Relaxed structures: Ga2AsSb

In Ga2AsSb, one Ga atom in 16 (site 3 of 4) was replaced by Al, Zn or Ge. All runs used one cell of 32 atoms, in which the atoms and the lattice relaxed.

Ga2AsSb (Pmn21), relaxed in r2SCAN:
{"group": "Pmn2_1", "cell": {"a": 4.174, "b": 16.688, "c": 5.896}, "sites": [["As", "2a", 0, 0.693, 0.2521], ["As", "2a", 0, 0.9395, 0.2482], ["Ga", "2a", 0, 0.0544, 0.9843], ["Ga", "2a", 0, 0.3101, 0.9834], ["Ga", "2a", 0, 0.5721, 0.0149], ["Ga", "2a", 0, 0.8156, 0.0179], ["Sb", "2a", 0, 0.1828, 0.249], ["Sb", "2a", 0, 0.4369, 0.2502]]}

Ga2AsSb (Pmn21), relaxed in r2SCAN+D3(BJ)-ATM:
{"group": "Pmn2_1", "cell": {"a": 4.157, "b": 16.621, "c": 5.872}, "sites": [["As", "2a", 0, 0.6931, 0.2522], ["As", "2a", 0, 0.9395, 0.2484], ["Ga", "2a", 0, 0.0543, 0.9842], ["Ga", "2a", 0, 0.3102, 0.9834], ["Ga", "2a", 0, 0.5722, 0.015], ["Ga", "2a", 0, 0.8157, 0.018], ["Sb", "2a", 0, 0.1827, 0.2489], ["Sb", "2a", 0, 0.4369, 0.25]]}

Ga2AsSb (Pmn21), relaxed in r2SCANh+SOC:
{"group": "Pmn2_1", "cell": {"a": 4.163, "b": 16.646, "c": 5.884}, "sites": [["As", "2a", 0, 0.693, 0.252], ["As", "2a", 0, 0.9395, 0.2482], ["Ga", "2a", 0, 0.0544, 0.9844], ["Ga", "2a", 0, 0.3101, 0.9835], ["Ga", "2a", 0, 0.572, 0.015], ["Ga", "2a", 0, 0.8156, 0.0179], ["Sb", "2a", 0, 0.1828, 0.2489], ["Sb", "2a", 0, 0.4368, 0.2501]]}

Al substituting for Ga (site 3 of 4) in Ga2AsSb (Pmn21), 1 in 16, relaxed in r2SCAN:
32
Lattice="-4.1756 0.0002 -5.8985 4.1756 0.0002 -5.8985 0 -16.6917 0.0006" pbc="T T T"
Ga -0.001 -15.787 -11.705
Ga -0.001 -11.512 -11.699
Ga -2.088 -0.907 -8.755
Ga 2.088 -0.912 -8.756
Ga -2.088 -5.176 -8.749
Ga 2.088 -5.176 -8.749
Sb 0.003 -13.641 -7.361
Sb 0.001 -9.398 -7.374
As 0 -5.124 -7.385
As 0.001 -1.012 -7.363
Ga 0.001 -7.141 -5.986
Ga 0.001 -3.077 -6.003
Ga 0.001 -15.787 -5.806
Ga 0.001 -11.512 -5.8
As -2.088 -15.689 -4.418
As 2.088 -15.68 -4.41
As -2.088 -11.558 -4.438
As 2.088 -11.569 -4.432
Sb -2.088 -7.289 -4.426
Sb 2.088 -7.292 -4.424
Sb -2.088 -3.053 -4.418
Sb 2.088 -3.051 -4.417
Al -2.088 -13.615 -3.076
Ga 2.088 -13.614 -3.044
Ga -2.088 -9.543 -3.037
Ga 2.088 -9.55 -3.036
Sb -0.003 -13.641 -1.463
Sb -0.001 -9.398 -1.476
As 0 -5.124 -1.486
As -0.001 -1.012 -1.465
Ga -0.001 -7.141 -0.087
Ga -0.001 -3.078 -0.105

Al substituting for Ga (site 3 of 4) in Ga2AsSb (Pmn21), 1 in 16, relaxed in PBEsol:
32
Lattice="-4.1633 0.0003 -5.8877 4.1633 0.0003 -5.8877 0 -16.6598 0.0008" pbc="T T T"
Ga -0.002 -15.76 -11.68
Ga -0.002 -11.49 -11.679
Ga -2.082 -5.166 -8.735
Ga 2.082 -5.166 -8.735
Ga -2.082 -0.903 -8.736
Ga 2.082 -0.909 -8.737
Sb 0.001 -9.376 -7.357
As 0 -5.11 -7.373
As 0.001 -1.01 -7.351
Sb 0.002 -13.618 -7.345
Ga 0.001 -7.123 -5.979
Ga 0.001 -3.069 -5.992
Ga 0.002 -15.76 -5.792
Ga 0.002 -11.49 -5.792
As -2.082 -15.662 -4.413
As 2.082 -15.65 -4.402
As 2.082 -11.551 -4.426
As -2.082 -11.536 -4.434
Sb -2.082 -7.278 -4.414
Sb 2.082 -7.282 -4.411
Sb -2.082 -3.045 -4.408
Sb 2.082 -3.043 -4.407
Al -2.082 -13.591 -3.07
Ga 2.082 -13.591 -3.038
Ga -2.082 -9.528 -3.035
Ga 2.082 -9.536 -3.035
Sb -0.002 -13.618 -1.457
Sb -0.001 -9.376 -1.47
As 0 -5.11 -1.485
As -0.001 -1.01 -1.463
Ga -0.001 -7.124 -0.091
Ga -0.001 -3.07 -0.104

Al substituting for Ga (site 3 of 4) in Ga2AsSb (Pmn21), 1 in 16, relaxed in r2SCAN+D3(BJ)-ATM:
32
Lattice="-4.1582 0.0002 -5.8748 4.1582 0.0002 -5.8748 0 -16.6251 0.0006" pbc="T T T"
Ga -0.001 -15.725 -11.656
Ga -0.001 -11.465 -11.651
Ga -2.079 -5.156 -8.713
Ga 2.079 -5.156 -8.714
Ga -2.079 -0.903 -8.719
Ga 2.079 -0.908 -8.72
As 0 -5.102 -7.356
Sb 0.003 -13.587 -7.331
Sb 0.001 -9.36 -7.344
As 0.001 -1.007 -7.335
Ga 0.001 -7.111 -5.963
Ga 0.001 -3.065 -5.98
Ga 0.001 -15.725 -5.782
Ga 0.001 -11.466 -5.777
As -2.079 -15.627 -4.401
As 2.079 -15.618 -4.392
As -2.079 -11.513 -4.421
As 2.079 -11.524 -4.415
Sb -2.079 -7.26 -4.407
Sb 2.079 -7.263 -4.405
Sb -2.079 -3.041 -4.4
Sb 2.079 -3.038 -4.398
Al -2.079 -13.561 -3.064
Ga 2.079 -13.561 -3.032
Ga -2.079 -9.506 -3.026
Ga 2.079 -9.513 -3.025
Sb -0.003 -13.588 -1.456
Sb -0.001 -9.36 -1.469
As 0 -5.102 -1.481
As -0.001 -1.008 -1.46
Ga -0.001 -7.112 -0.088
Ga -0.001 -3.065 -0.105

Al substituting for Ga (site 3 of 4) in Ga2AsSb (Pmn21), 1 in 16, relaxed in r2SCANh+SOC:
32
Lattice="-4.1639 0.0002 -5.8873 4.1639 0.0002 -5.8873 0 -16.6509 0.0006" pbc="T T T"
Ga -0.001 -15.748 -11.683
Ga -0.001 -11.484 -11.677
Ga -2.082 -5.163 -8.733
Ga 2.082 -5.163 -8.733
Ga -2.082 -0.906 -8.739
Ga 2.082 -0.911 -8.74
Sb 0.001 -9.376 -7.36
As 0 -5.112 -7.37
Sb 0.003 -13.608 -7.346
As 0.001 -1.009 -7.349
Ga 0.001 -7.125 -5.975
Ga 0 -3.07 -5.992
Ga 0.001 -15.748 -5.795
Ga 0.001 -11.484 -5.79
As -2.082 -15.651 -4.41
As 2.082 -15.642 -4.401
As -2.082 -11.529 -4.429
As 2.082 -11.54 -4.423
Sb -2.082 -7.27 -4.417
Sb 2.082 -7.273 -4.415
Sb -2.082 -3.046 -4.409
Sb 2.082 -3.044 -4.408
Al -2.082 -13.581 -3.069
Ga 2.082 -13.581 -3.038
Ga -2.082 -9.518 -3.032
Ga 2.082 -9.525 -3.031
Sb -0.003 -13.608 -1.459
Sb -0.001 -9.376 -1.473
As 0 -5.112 -1.483
As -0.001 -1.01 -1.462
Ga -0.001 -7.126 -0.088
Ga 0 -3.071 -0.105

Al substituting for Ga (site 3 of 4) in Ga2AsSb (Pmn21), 1 in 16, relaxed in HSE06:
32
Lattice="-4.1814 0.0002 -5.9107 4.1814 0.0002 -5.9107 0 -16.7218 0.0005" pbc="T T T"
Ga -0.001 -15.812 -11.73
Ga -0.001 -11.534 -11.725
Ga -2.091 -5.186 -8.769
Ga 2.091 -5.186 -8.769
Ga -2.091 -0.911 -8.775
Ga 2.091 -0.913 -8.775
Sb 0.004 -13.665 -7.379
Sb 0.001 -9.417 -7.389
As 0 -5.136 -7.399
As 0.001 -1.014 -7.378
Ga 0.001 -7.159 -5.997
Ga 0 -3.084 -6.014
Ga 0.001 -15.812 -5.82
Ga 0.001 -11.534 -5.814
As -2.091 -15.713 -4.427
As 2.091 -15.707 -4.419
As -2.091 -11.58 -4.446
As 2.091 -11.587 -4.442
Sb -2.091 -7.303 -4.434
Sb 2.091 -7.304 -4.432
Sb -2.091 -3.058 -4.426
Sb 2.091 -3.057 -4.425
Al -2.091 -13.638 -3.078
Ga 2.091 -13.637 -3.051
Ga -2.091 -9.558 -3.043
Ga 2.091 -9.563 -3.042
Sb -0.004 -13.665 -1.468
Sb -0.001 -9.417 -1.478
As 0 -5.136 -1.489
As -0.001 -1.014 -1.467
Ga -0.001 -7.159 -0.087
Ga 0 -3.085 -0.104

Zn substituting for Ga (site 3 of 4) in Ga2AsSb (Pmn21), 1 in 16, relaxed in r2SCAN:
32
Lattice="-4.1332 -0.0011 -5.9222 4.1332 -0.0011 -5.9222 0 -16.7232 -0.0031" pbc="T T T"
Ga 0.026 -15.812 -11.743
Ga 0.025 -11.551 -11.738
Ga -2.067 -5.187 -8.799
Ga 2.067 -5.186 -8.803
Ga -2.067 -0.898 -8.787
Ga 2.067 -0.903 -8.814
Sb 0.043 -13.671 -7.372
Sb 0.012 -9.426 -7.398
As 0.003 -5.136 -7.415
As 0.008 -1.009 -7.389
Ga 0 -3.078 -6.052
Ga 0.002 -7.166 -6.035
Ga -0.026 -15.811 -5.821
Ga -0.025 -11.55 -5.816
As -2.067 -15.707 -4.411
As 2.067 -15.706 -4.424
As -2.067 -11.585 -4.428
As 2.067 -11.595 -4.445
Sb -2.067 -7.299 -4.444
Sb 2.067 -7.314 -4.435
Sb -2.067 -3.059 -4.431
Sb 2.067 -3.049 -4.427
Zn -2.067 -13.64 -3.127
Ga -2.067 -9.564 -3.09
Ga 2.067 -9.579 -3.055
Ga 2.067 -13.643 -3.048
Sb -0.012 -9.425 -1.476
As -0.003 -5.135 -1.493
As -0.008 -1.008 -1.466
Sb -0.043 -13.67 -1.45
Ga -0.002 -7.165 -0.112
Ga 0 -3.077 -0.129

Zn substituting for Ga (site 3 of 4) in Ga2AsSb (Pmn21), 1 in 16, relaxed in PBEsol:
32
Lattice="-4.1179 -0.0012 -5.9065 4.1179 -0.0012 -5.9065 0 -16.6825 -0.0035" pbc="T T T"
Ga 0.025 -15.773 -11.712
Ga 0.024 -11.523 -11.71
Ga -2.059 -5.177 -8.779
Ga 2.059 -5.176 -8.783
Ga -2.059 -0.893 -8.764
Ga 2.059 -0.899 -8.792
Sb 0.051 -13.638 -7.355
Sb 0.014 -9.4 -7.375
As 0.003 -5.121 -7.397
As 0.009 -1.006 -7.37
Ga 0.003 -7.145 -6.019
Ga 0 -3.069 -6.037
Ga -0.025 -15.772 -5.806
Ga -0.024 -11.521 -5.803
As -2.059 -15.661 -4.398
As 2.059 -15.664 -4.414
As -2.059 -11.567 -4.415
As 2.059 -11.571 -4.436
Sb -2.059 -7.287 -4.429
Sb 2.059 -7.303 -4.419
Sb -2.059 -3.05 -4.417
Sb 2.059 -3.04 -4.412
Zn -2.059 -13.607 -3.12
Ga -2.059 -9.546 -3.083
Ga 2.059 -13.61 -3.035
Ga 2.059 -9.561 -3.045
Sb -0.014 -9.399 -1.469
As -0.003 -5.12 -1.49
As -0.009 -1.004 -1.463
Sb -0.051 -13.637 -1.449
Ga -0.003 -7.144 -0.112
Ga 0 -3.068 -0.13

Zn substituting for Ga (site 3 of 4) in Ga2AsSb (Pmn21), 1 in 16, relaxed in r2SCAN+D3(BJ)-ATM:
32
Lattice="-4.1145 -0.0012 -5.899 4.1145 -0.0012 -5.899 0 -16.6579 -0.0034" pbc="T T T"
Ga 0.025 -15.75 -11.697
Ga 0.024 -11.506 -11.693
Ga -2.057 -5.168 -8.765
Ga 2.057 -5.166 -8.769
Ga -2.057 -0.894 -8.752
Ga 2.057 -0.899 -8.779
Sb 0.013 -9.389 -7.368
As 0.003 -5.115 -7.386
As 0.008 -1.005 -7.36
Sb 0.044 -13.618 -7.344
Ga 0.002 -7.136 -6.012
Ga 0 -3.065 -6.029
Ga -0.025 -15.749 -5.798
Ga -0.024 -11.505 -5.794
As -2.057 -15.645 -4.394
As 2.057 -15.644 -4.407
As 2.057 -11.552 -4.428
As -2.057 -11.542 -4.411
Sb -2.057 -7.271 -4.425
Sb 2.057 -7.287 -4.416
Sb -2.057 -3.047 -4.413
Sb 2.057 -3.037 -4.408
Zn -2.057 -13.587 -3.116
Ga -2.057 -9.528 -3.079
Ga 2.057 -13.591 -3.036
Ga 2.057 -9.544 -3.043
Sb -0.013 -9.387 -1.469
As -0.003 -5.114 -1.487
As -0.008 -1.004 -1.461
Sb -0.044 -13.617 -1.445
Ga -0.002 -7.135 -0.113
Ga 0 -3.064 -0.13

Zn substituting for Ga (site 3 of 4) in Ga2AsSb (Pmn21), 1 in 16, relaxed in HSE06:
32
Lattice="-4.14 -0.0008 -5.939 4.14 -0.0008 -5.939 0 -16.7623 -0.0022" pbc="T T T"
Ga 0.026 -15.853 -11.777
Ga 0.024 -11.573 -11.774
Ga -2.07 -5.196 -8.825
Ga 2.07 -5.195 -8.828
Ga -2.07 -0.905 -8.813
Ga 2.07 -0.914 -8.84
Sb 0.037 -13.702 -7.382
Sb 0.013 -9.444 -7.418
As 0.002 -5.148 -7.436
As 0.008 -1.015 -7.41
Ga 0.002 -7.183 -6.053
Ga 0 -3.086 -6.062
Ga -0.026 -15.852 -5.838
Ga -0.024 -11.572 -5.835
As 2.07 -11.618 -4.458
Sb -2.07 -7.311 -4.454
As -2.07 -15.756 -4.424
As 2.07 -15.745 -4.435
As -2.07 -11.598 -4.444
Sb 2.07 -7.329 -4.445
Sb -2.07 -3.07 -4.445
Sb 2.07 -3.058 -4.44
Zn -2.07 -13.671 -3.141
Ga 2.07 -13.675 -3.059
Ga -2.07 -9.576 -3.1
Ga 2.07 -9.596 -3.066
Sb -0.013 -9.444 -1.479
As -0.002 -5.148 -1.497
As -0.008 -1.015 -1.471
Sb -0.037 -13.701 -1.443
Ga -0.002 -7.182 -0.114
Ga 0 -3.085 -0.123

Ge substituting for Ga (site 3 of 4) in Ga2AsSb (Pmn21), 1 in 16, relaxed in r2SCAN:
32
Lattice="-4.184 0.0016 -5.9125 4.184 0.0016 -5.9125 0 -16.7784 0.0045" pbc="T T T"
Ga -0.02 -15.889 -11.733
Ga -0.02 -11.548 -11.729
Ga -2.092 -5.201 -8.761
Ga 2.092 -5.193 -8.764
Ga -2.092 -0.93 -8.773
Ga 2.092 -0.937 -8.763
Sb -0.028 -13.711 -7.361
Sb -0.001 -9.433 -7.391
As 0.002 -5.148 -7.399
As -0.002 -1.029 -7.379
Ga -0.002 -7.168 -5.996
Ga -0.002 -3.102 -6.013
Ga 0.02 -15.89 -5.82
Ga 0.02 -11.549 -5.817
As -2.092 -11.594 -4.46
As -2.092 -15.803 -4.432
As 2.092 -15.777 -4.414
As 2.092 -11.615 -4.44
Sb -2.092 -7.309 -4.432
Sb 2.092 -7.32 -4.433
Sb -2.092 -3.071 -4.426
Sb 2.092 -3.074 -4.426
Ge -2.092 -13.688 -3.07
Ga 2.092 -13.686 -3.1
Ga -2.092 -9.566 -3.041
Ga 2.092 -9.58 -3.042
Sb 0.001 -9.435 -1.478
As -0.002 -5.15 -1.487
As 0.002 -1.03 -1.466
Sb 0.028 -13.712 -1.449
Ga 0.002 -7.169 -0.083
Ga 0.002 -3.103 -0.101

Ge substituting for Ga (site 3 of 4) in Ga2AsSb (Pmn21), 1 in 16, relaxed in PBEsol:
32
Lattice="-4.1744 0.0016 -5.8958 4.1744 0.0016 -5.8958 0 -16.7284 0.0046" pbc="T T T"
Ga -0.021 -15.842 -11.699
Ga -0.022 -11.511 -11.698
Ga -2.087 -5.186 -8.736
Ga 2.087 -5.179 -8.738
Ga -2.087 -0.928 -8.746
Ga 2.087 -0.927 -8.734
Sb -0.003 -9.4 -7.368
As 0.001 -5.131 -7.38
As -0.004 -1.026 -7.36
Sb -0.03 -13.67 -7.342
Ga -0.002 -7.142 -5.976
Ga -0.002 -3.091 -5.995
Ga 0.021 -15.843 -5.803
Ga 0.022 -11.513 -5.802
As -2.087 -11.571 -4.452
As -2.087 -15.749 -4.423
As 2.087 -15.733 -4.404
As 2.087 -11.58 -4.43
Sb -2.087 -7.295 -4.415
Sb 2.087 -7.301 -4.419
Sb -2.087 -3.058 -4.411
Sb 2.087 -3.066 -4.413
Ge -2.087 -13.649 -3.058
Ga 2.087 -13.646 -3.097
Ga 2.087 -9.553 -3.033
Ga -2.087 -9.549 -3.029
Sb 0.003 -9.401 -1.472
As -0.001 -5.132 -1.485
As 0.004 -1.028 -1.464
Sb 0.03 -13.672 -1.446
Ga 0.002 -7.144 -0.081
Ga 0.002 -3.093 -0.099

Ge substituting for Ga (site 3 of 4) in Ga2AsSb (Pmn21), 1 in 16, relaxed in r2SCAN+D3(BJ)-ATM:
32
Lattice="-4.1665 0.0014 -5.8867 4.1665 0.0014 -5.8867 0 -16.7124 0.004" pbc="T T T"
Ga -0.02 -15.827 -11.681
Ga -0.02 -11.502 -11.677
Ga -2.083 -5.181 -8.723
Ga 2.083 -5.173 -8.726
Ga -2.083 -0.926 -8.734
Ga 2.083 -0.934 -8.723
Sb -0.001 -9.396 -7.357
As 0.001 -5.127 -7.368
Sb -0.028 -13.657 -7.328
As -0.002 -1.024 -7.348
Ga -0.002 -7.139 -5.971
Ga -0.001 -3.089 -5.988
Ga 0.02 -15.828 -5.794
Ga 0.02 -11.504 -5.791
As -2.083 -15.744 -4.415
As 2.083 -15.715 -4.396
As 2.083 -11.571 -4.421
As -2.083 -11.547 -4.441
Sb -2.083 -7.28 -4.412
Sb 2.083 -7.293 -4.413
Sb -2.083 -3.058 -4.406
Sb 2.083 -3.062 -4.406
Ge -2.083 -13.635 -3.059
Ga 2.083 -13.632 -3.087
Ga -2.083 -9.53 -3.028
Ga 2.083 -9.545 -3.029
Sb 0.001 -9.397 -1.471
As -0.001 -5.129 -1.481
As 0.002 -1.026 -1.461
Sb 0.028 -13.659 -1.442
Ga 0.002 -7.14 -0.084
Ga 0.001 -3.09 -0.101

Ge substituting for Ga (site 3 of 4) in Ga2AsSb (Pmn21), 1 in 16, relaxed in HSE06:
32
Lattice="-4.1898 0.002 -5.9257 4.1898 0.002 -5.9257 0 -16.809 0.0056" pbc="T T T"
Ga -0.018 -15.914 -11.759
Ga -0.019 -11.569 -11.757
Ga -2.095 -5.21 -8.783
Ga 2.095 -5.203 -8.788
Ga -2.095 -0.933 -8.794
Ga 2.095 -0.938 -8.785
Sb -0.028 -13.735 -7.378
Sb -0.001 -9.451 -7.405
As 0.001 -5.16 -7.416
As -0.003 -1.03 -7.394
Ga -0.002 -7.185 -6.008
Ga -0.003 -3.108 -6.025
Ga 0.018 -15.915 -5.833
Ga 0.019 -11.571 -5.831
As -2.095 -11.618 -4.465
As -2.095 -15.823 -4.437
As 2.095 -15.804 -4.423
As 2.095 -11.633 -4.449
Sb -2.095 -7.324 -4.442
Sb 2.095 -7.334 -4.442
Sb -2.095 -3.076 -4.435
Sb 2.095 -3.08 -4.435
Ge -2.095 -13.711 -3.072
Ga 2.095 -13.709 -3.106
Ga -2.095 -9.582 -3.046
Ga 2.095 -9.594 -3.047
Sb 0.028 -13.737 -1.452
Sb 0.001 -9.453 -1.48
As -0.001 -5.162 -1.49
As 0.003 -1.032 -1.468
Ga 0.002 -7.187 -0.083
Ga 0.003 -3.11 -0.1
